Computed properties of In3Ga3P2As4 (Pm)

The starting structure is that of InAs (F-43m), with 1/2 of the In replaced by Ga and 1/3 of the As replaced by P in one ordered arrangement.

Method
Structure relaxed by PBEsol in the program VASP. Also run on that structure: MS2 (GPAW). Relaxed separately: the machine-learned potential MACE-MPA-0.

Computing times, on virtual CPUs of a shared server
Method | k-points | One run
PBEsol (VASP) | 4×8×3 | not given
MS2 (GPAW) | 4×8×3 | 14 min on 8 CPUs
MACE-MPA-0 | n/a | under 1 s on 1 CPU
One run is the wall time to compute the 12-atom cell from scratch, at fixed geometry with those k-points, plus any analysis of its bands, orbitals and charges, which differs between methods.

The formation energy's elemental references include orthorhombic P.

Structure
data_In3Ga3P2As4
_symmetry_space_group_name_H-M 'Pm'
_symmetry_Int_Tables_number 6
_cell_length_a 7.117
_cell_length_b 4.096
_cell_length_c 10.065
_cell_angle_alpha 90
_cell_angle_beta 90.01
_cell_angle_gamma 90
loop_
_atom_site_label
_atom_site_fract_x
_atom_site_fract_y
_atom_site_fract_z
P1 0.0133 0 0.0073
P2 0.8379 0.5 0.661
Ga1 0.1593 0.5 0.0837
Ga2 0.8371 0.5 0.4259
Ga3 0.3304 0 0.4069
As1 0.4856 0.5 0.0018
As2 0.6701 0 0.3497
As3 0.1628 0.5 0.3294
As4 0.3281 0 0.6484
In1 0.6745 0 0.0898
In2 0.9971 0 0.7543
In3 0.5039 0.5 0.7417

Properties
Method | Band gap (eV) | Formation energy (eV/atom) | Volume per atom (Å³) | Bulk modulus (GPa)
PBEsol | 0.06 | −0.243 | 24.45 | n/a
MACE-MPA-0 | n/a | −0.286 | 25.63 | 60
MS2 | 0.49 | n/a | n/a | n/a

The PBEsol gap is so narrow that the bands may be crossed or inverted. Local-orbital vdW-DF in the program SIESTA disagrees on the volume per atom, giving 27.44 Å³.

Stability
At 0 K, MACE-MPA-0 finds no imaginary vibration in a supercell of 24 atoms.